Relaxed structures: CsSiTe3

In CsSiTe3, one Si atom in 8 (site 1 of 2) was replaced by P or Bi. All runs used one cell of 40 atoms, in which the atoms and the lattice relaxed.

P substituting for Si (site 1 of 2) in CsSiTe3 (Cc), 1 in 8, spin-polarized, relaxed in r2SCAN:
40
Lattice="8.5209 -0.0085 -0.1254 0.0124 -14.1759 0.0278 -1.5851 7.1168 -13.2878" pbc="T T T"
Te 0.854 5.27 -13.245
Si -1.231 -0.759 -12.931
Si 3.203 6.332 -12.94
Te 5.137 -3.21 -10.892
Te 1.006 3.963 -10.704
Te 3.669 -7.16 -10.504
Te -0.929 -0.063 -10.467
Cs 5.641 3.532 -10.421
Cs 1.227 -3.737 -10.341
Te 7.323 -6.884 -9.777
Si 5.41 -1.029 -9.666
Te 3.408 0.423 -9.69
P 1.067 -7.97 -9.577
Te 1.445 -8.665 -7.189
Te 3.383 -4.905 -7.206
Te 5.844 -1.604 -7.24
Te -0.802 2.184 -7.127
Cs 5.464 -8.425 -6.74
Cs 1.329 -1.254 -6.749
Te 3.602 1.903 -6.737
Te -0.746 -5.207 -6.631
Si 5.901 0.806 -6.38
Si 1.572 -6.269 -6.319
Te 3.795 -10.935 -4.153
Te -0.45 -3.819 -4.151
Te 1.899 -7.049 -3.889
Te 6.2 0.069 -3.931
Cs 4.204 -3.535 -3.693
Cs -0.11 -10.631 -3.557
Te 6.273 -7.415 -3.065
Te 2.056 -0.389 -2.987
Si 4.055 1.055 -2.956
Si -0.217 -6.007 -2.907
Te 6.512 -2.186 -0.671
Te 4.606 -12.56 -0.52
Te 2.164 -9.247 -0.525
Te 0.299 -5.454 -0.491
Te 6.553 -8.94 -0.119
Cs 4.295 -5.767 -0.098
Cs 0.027 -12.922 -0.04

P substituting for Si (site 1 of 2) in CsSiTe3 (Cc), 1 in 8, spin-polarized, relaxed in PBEsol:
40
Lattice="8.1969 -0.0172 -0.1689 0.0268 -13.8583 0.0368 -1.4592 6.9683 -12.9251" pbc="T T T"
Te 0.819 5.136 -12.964
Si -1.086 -0.728 -12.581
Si 3.151 6.184 -12.598
Te 4.991 -3.232 -10.63
Te 1.001 3.741 -10.424
Cs 5.413 3.422 -10.174
Te 3.614 -6.979 -10.124
Cs 1.164 -3.618 -10.065
Te -0.758 -0.031 -10.118
Te 7.017 -6.75 -9.549
Si 5.268 -1.063 -9.409
Te 3.246 0.38 -9.435
P 1.125 -7.859 -9.345
Te 3.398 -4.789 -7.123
Te 1.468 -8.542 -6.952
Te 5.67 -1.643 -6.983
Te -0.643 2.134 -7.019
Te 7.449 -5.123 -6.729
Cs 5.343 -8.312 -6.58
Cs 1.351 -1.292 -6.569
Te 3.434 1.862 -6.625
Si 1.573 -6.12 -6.181
Si 5.731 0.793 -6.23
Te -0.412 -3.646 -4.07
Te 3.653 -10.602 -4.037
Te 1.927 -6.912 -3.754
Te 6.055 0.057 -3.778
Cs 4.023 -3.449 -3.626
Cs -0.143 -10.347 -3.471
Te 5.979 -7.218 -3.001
Te 1.914 -0.379 -2.892
Si 3.914 1.084 -2.857
Si -0.17 -5.806 -2.816
Te 6.364 -2.115 -0.756
Te 2.188 -9.027 -0.623
Te 4.427 -12.21 -0.405
Te 0.311 -5.25 -0.397
Te 6.248 -8.738 -0.204
Cs 4.173 -5.561 -0.117
Cs 0.077 -12.552 -0.033

Bi substituting for Si (site 1 of 2) in CsSiTe3 (Cc), 1 in 8, relaxed in r2SCAN:
40
Lattice="8.6139 -0.044 -0.1584 0.0675 -14.2032 0.0258 -1.5744 7.1346 -13.4468" pbc="T T T"
Si 3.334 6.317 -13.241
Si -1.223 -0.773 -13.028
Te 5.177 -3.223 -11.052
Te 1.086 3.729 -11.084
Te 3.955 -7.17 -10.816
Te -0.947 -0.082 -10.559
Cs 5.791 3.501 -10.641
Cs 1.235 -3.633 -10.418
Te 7.149 -6.796 -9.989
Si 5.466 -1.058 -9.804
Te 3.485 0.424 -9.827
Bi 1.177 -7.922 -9.722
Te 5.899 -1.641 -7.377
Te 3.391 -5.017 -7.309
Te -0.823 2.179 -7.231
Te 1.497 -8.75 -6.953
Te 3.674 1.889 -6.864
Cs 5.594 -8.444 -6.829
Cs 1.33 -1.225 -6.826
Te -0.67 -5.198 -6.506
Si 5.969 0.772 -6.52
Si 1.636 -6.323 -6.228
Te 3.932 -10.975 -4.276
Te -0.434 -3.804 -4.08
Te 6.276 0.053 -4.066
Te 2.017 -6.929 -3.754
Cs 4.297 -3.51 -3.827
Cs 0.024 -10.64 -3.646
Te 6.462 -7.5 -3.109
Te 2.124 -0.378 -3.084
Si 4.137 1.045 -3.08
Si -0.168 -6.001 -2.83
Te 6.623 -2.246 -0.779
Te 4.77 -12.616 -0.645
Te 2.161 -9.289 -0.458
Te 0.312 -5.475 -0.405
Cs 4.363 -5.861 -0.176
Cs 0.105 -12.957 -0.105
Te 6.642 -8.988 -0.123
Te 2.543 -1.884 -0.046

Bi substituting for Si (site 1 of 2) in CsSiTe3 (Cc), 1 in 8, relaxed in PBEsol:
40
Lattice="8.3151 -0.0448 -0.1556 0.0682 -13.8554 0.0274 -1.5196 6.9623 -13.115" pbc="T T T"
Si 3.195 6.149 -12.921
Si -1.153 -0.737 -12.735
Te 5.019 -3.244 -10.81
Te 0.931 3.492 -10.778
Te 3.899 -6.977 -10.51
Cs 5.473 3.377 -10.376
Te -0.85 -0.042 -10.262
Cs 1.217 -3.479 -10.212
Si 5.289 -1.097 -9.551
Te 3.273 0.356 -9.576
Te 6.984 -6.448 -9.514
Bi 1.208 -7.82 -9.448
Te 3.367 -4.942 -7.292
Te -0.727 2.13 -7.152
Te 5.696 -1.683 -7.125
Te 1.518 -8.639 -6.692
Te 3.464 1.83 -6.747
Cs 5.47 -8.305 -6.635
Cs 1.298 -1.285 -6.634
Te -0.693 -5.037 -6.477
Si 5.763 0.752 -6.365
Si 1.595 -6.172 -6.12
Te 3.718 -10.632 -4.166
Te -0.384 -3.586 -3.976
Te 6.103 0.031 -3.913
Cs 4.131 -3.448 -3.8
Te 2.001 -6.794 -3.648
Cs -0.086 -10.381 -3.528
Te 6.162 -7.264 -3.022
Si 3.973 1.064 -2.966
Te 1.974 -0.399 -2.938
Si -0.147 -5.766 -2.762
Te 6.455 -2.174 -0.871
Te 2.173 -9.05 -0.578
Te 4.576 -12.233 -0.534
Te 0.315 -5.248 -0.336
Te 6.359 -8.752 -0.194
Cs 4.234 -5.629 -0.176
Te 2.363 -1.882 -0.093
Cs 0.134 -12.597 0.002
